Relaxed structures: Pb3ZrTi2O9

In Pb3ZrTi2O9, every Zr atom was replaced by Sn or Hf. Each began in the structure of Pb3ZrTi2O9, and the atoms and the lattice relaxed within its symmetry.

Pb3ZrTi2O9 (Cmmm), unstable to distortion according to a learned potential, relaxed in PBEsol (VASP):
{"group": "Cmmm", "cell": {"a": 5.651, "b": 16.943, "c": 4.019}, "sites": [["O", "2b", 0, 0.5, 0], ["O", "4f", 0.25, 0.25, 0.5], ["O", "4i", 0, 0.173, 0], ["O", "8q", 0.2364, 0.0864, 0.5], ["Pb", "2a", 0, 0, 0], ["Pb", "4i", 0, 0.3218, 0], ["Ti", "4j", 0, 0.1663, 0.5], ["Zr", "2c", 0, 0.5, 0.5]]}

Pb3ZrTi2O9 (Cmmm), unstable to distortion according to a learned potential, relaxed in LDA (SIESTA):
{"group": "Cmmm", "cell": {"a": 5.61, "b": 16.825, "c": 3.997}, "sites": [["O", "2b", 0, 0.5, 0], ["O", "4f", 0.25, 0.25, 0.5], ["O", "4i", 0, 0.1722, 0], ["O", "8q", 0.2373, 0.0867, 0.5], ["Pb", "2a", 0, 0, 0], ["Pb", "4i", 0, 0.3244, 0], ["Ti", "4j", 0, 0.1672, 0.5], ["Zr", "2c", 0, 0.5, 0.5]]}

Pb3SnTi2O9 (Cmmm), unstable to distortion according to a learned potential, relaxed in LDA (SIESTA):
{"group": "Cmmm", "cell": {"a": 5.586, "b": 16.748, "c": 3.97}, "sites": [["O", "2b", 0, 0.5, 0], ["O", "4f", 0.25, 0.25, 0.5], ["O", "4i", 0, 0.172, 0], ["O", "8q", 0.2396, 0.0863, 0.5], ["Pb", "2a", 0, 0, 0], ["Pb", "4i", 0, 0.3267, 0], ["Sn", "2c", 0, 0.5, 0.5], ["Ti", "4j", 0, 0.1674, 0.5]]}

Pb3HfTi2O9 (Cmmm), unstable to distortion according to a learned potential, relaxed in LDA (SIESTA):
{"group": "Cmmm", "cell": {"a": 5.594, "b": 16.775, "c": 3.983}, "sites": [["Hf", "2c", 0, 0.5, 0.5], ["O", "2b", 0, 0.5, 0], ["O", "4f", 0.25, 0.25, 0.5], ["O", "4i", 0, 0.1714, 0], ["O", "8q", 0.2394, 0.0862, 0.5], ["Pb", "2a", 0, 0, 0], ["Pb", "4i", 0, 0.3253, 0], ["Ti", "4j", 0, 0.1669, 0.5]]}
